Relaxed structures: FeAs2

In FeAs2, one Fe atom in 8 was replaced by Co or Ir. All runs used one cell of 24 atoms, in which the atoms and the lattice relaxed.

Co substituting for Fe in FeAs2 (Pnnm), 1 in 8, spin-polarized, relaxed in PBEsol:
{"group": "C2/m", "cell": {"a": 10.464, "b": 11.43, "c": 7.885, "beta": 131.55}, "sites": [["As", "4i", 0.0891, 0.5, 0.3595], ["As", "4i", 0.0919, 0, 0.3636], ["As", "8j", 0.0903, 0.2505, 0.3599], ["As", "8j", 0.2294, 0.1259, 0.1389], ["As", "8j", 0.2302, 0.3758, 0.1397], ["Co", "2a", 0, 0, 0], ["Fe", "2b", 0, 0.5, 0], ["Fe", "4g", 0, 0.2529, 0], ["Fe", "4h", 0, 0.1246, 0.5], ["Fe", "4h", 0, 0.3755, 0.5]]}
